Relaxed structures: Mg3H4O5

A uniaxial stress strained Mg3H4O5 along [1-100]. Positive strain is tensile. The atoms and the rest of the lattice relaxed, so that the only stress is the imposed one.

Mg3H4O5 (P-3m1), -2% uniaxial strain along [1-100], relaxed in r2SCAN+D3(BJ) (VASP):
{"group": "C2/m", "cell": {"a": 5.199, "b": 3.082, "c": 11.85, "beta": 90.38}, "sites": [["H", "4i", 0.1649, 0.5, 0.7716], ["H", "4i", 0.1738, 0.5, 0.1698], ["Mg", "2a", 0, 0, 0], ["Mg", "4i", 0.1673, 0.5, 0.3983], ["O", "2c", 0, 0, 0.5], ["O", "4i", 0.1653, 0.5, 0.0888], ["O", "4i", 0.1701, 0.5, 0.6904]]}

Mg3H4O5 (P-3m1), -2% uniaxial strain along [1-100], relaxed in rev-vdW-DF2 (VASP):
{"group": "C2/m", "cell": {"a": 5.26, "b": 3.119, "c": 12.054, "beta": 90.41}, "sites": [["H", "4i", 0.1657, 0.5, 0.7692], ["H", "4i", 0.1731, 0.5, 0.1683], ["Mg", "2a", 0, 0, 0], ["Mg", "4i", 0.1676, 0.5, 0.399], ["O", "2c", 0, 0, 0.5], ["O", "4i", 0.1655, 0.5, 0.0877], ["O", "4i", 0.1699, 0.5, 0.6885]]}

Mg3H4O5 (P-3m1), -1% uniaxial strain along [1-100], relaxed in r2SCAN+D3(BJ) (VASP):
{"group": "C2/m", "cell": {"a": 5.252, "b": 3.072, "c": 11.839, "beta": 90.19}, "sites": [["H", "4i", 0.1658, 0.5, 0.7716], ["H", "4i", 0.17, 0.5, 0.1698], ["Mg", "2a", 0, 0, 0], ["Mg", "4i", 0.1671, 0.5, 0.3983], ["O", "2c", 0, 0, 0.5], ["O", "4i", 0.1661, 0.5, 0.0887], ["O", "4i", 0.1681, 0.5, 0.6903]]}

Mg3H4O5 (P-3m1), -1% uniaxial strain along [1-100], relaxed in rev-vdW-DF2 (VASP):
{"group": "C2/m", "cell": {"a": 5.314, "b": 3.109, "c": 12.045, "beta": 90.19}, "sites": [["H", "4i", 0.1664, 0.5, 0.7691], ["H", "4i", 0.1694, 0.5, 0.1682], ["Mg", "2a", 0, 0, 0], ["Mg", "4i", 0.1674, 0.5, 0.399], ["O", "2c", 0, 0, 0.5], ["O", "4i", 0.1662, 0.5, 0.0876], ["O", "4i", 0.1679, 0.5, 0.6883]]}

Mg3H4O5 (P-3m1), +1% uniaxial strain along [1-100], relaxed in r2SCAN+D3(BJ) (VASP):
{"group": "C2/m", "cell": {"a": 5.358, "b": 3.053, "c": 11.816, "beta": 90.19}, "sites": [["H", "4i", 0.1637, 0.5, 0.8303], ["H", "4i", 0.1672, 0.5, 0.2285], ["Mg", "2a", 0, 0, 0], ["Mg", "4i", 0.1659, 0.5, 0.6017], ["O", "2c", 0, 0, 0.5], ["O", "4i", 0.1656, 0.5, 0.31], ["O", "4i", 0.1671, 0.5, 0.9116]]}

Mg3H4O5 (P-3m1), +1% uniaxial strain along [1-100], relaxed in rev-vdW-DF2 (VASP):
{"group": "C2/m", "cell": {"a": 5.421, "b": 3.09, "c": 12.024, "beta": 90.19}, "sites": [["H", "4i", 0.1642, 0.5, 0.8319], ["H", "4i", 0.167, 0.5, 0.231], ["Mg", "2a", 0, 0, 0], ["Mg", "4i", 0.1656, 0.5, 0.601], ["O", "2c", 0, 0, 0.5], ["O", "4i", 0.166, 0.5, 0.312], ["O", "4i", 0.167, 0.5, 0.9127]]}

Mg3H4O5 (P-3m1), +2% uniaxial strain along [1-100], relaxed in r2SCAN+D3(BJ) (VASP):
{"group": "C2/m", "cell": {"a": 5.411, "b": 3.045, "c": 11.805, "beta": 90.37}, "sites": [["H", "4i", 0.1612, 0.5, 0.8304], ["H", "4i", 0.1679, 0.5, 0.2286], ["Mg", "2a", 0, 0, 0], ["Mg", "4i", 0.1646, 0.5, 0.6017], ["O", "2c", 0, 0, 0.5], ["O", "4i", 0.1652, 0.5, 0.3101], ["O", "4i", 0.1673, 0.5, 0.9118]]}

Mg3H4O5 (P-3m1), +2% uniaxial strain along [1-100], relaxed in rev-vdW-DF2 (VASP):
{"group": "C2/m", "cell": {"a": 5.475, "b": 3.081, "c": 12.015, "beta": 90.38}, "sites": [["H", "4i", 0.1615, 0.5, 0.832], ["H", "4i", 0.1676, 0.5, 0.2311], ["Mg", "2a", 0, 0, 0], ["Mg", "4i", 0.1642, 0.5, 0.601], ["O", "2c", 0, 0, 0.5], ["O", "4i", 0.1657, 0.5, 0.3121], ["O", "4i", 0.1671, 0.5, 0.9129]]}

Mg3H4O5 (P-3m1), +2% uniaxial strain along [1-100], other dimensions held, relaxed in r2SCAN+D3(BJ) (VASP):
{"group": "C2/m", "cell": {"a": 5.411, "b": 3.063, "c": 11.829, "beta": 90.0}, "sites": [["H", "4i", 0.1638, 0.5, 0.8308], ["H", "4i", 0.1683, 0.5, 0.2293], ["Mg", "2a", 0, 0, 0], ["Mg", "4i", 0.1641, 0.5, 0.6015], ["O", "2c", 0, 0, 0.5], ["O", "4i", 0.1674, 0.5, 0.3107], ["O", "4i", 0.1679, 0.5, 0.9121]]}

Mg3H4O5 (P-3m1), +2% uniaxial strain along [1-100], other dimensions held, relaxed in rev-vdW-DF2 (VASP):
{"group": "C2/m", "cell": {"a": 5.475, "b": 3.099, "c": 12.034, "beta": 90.0}, "sites": [["H", "4i", 0.1639, 0.5, 0.8324], ["H", "4i", 0.1684, 0.5, 0.2317], ["Mg", "2a", 0, 0, 0], ["Mg", "4i", 0.1637, 0.5, 0.6008], ["O", "2c", 0, 0, 0.5], ["O", "4i", 0.1678, 0.5, 0.3127], ["O", "4i", 0.1678, 0.5, 0.9132]]}
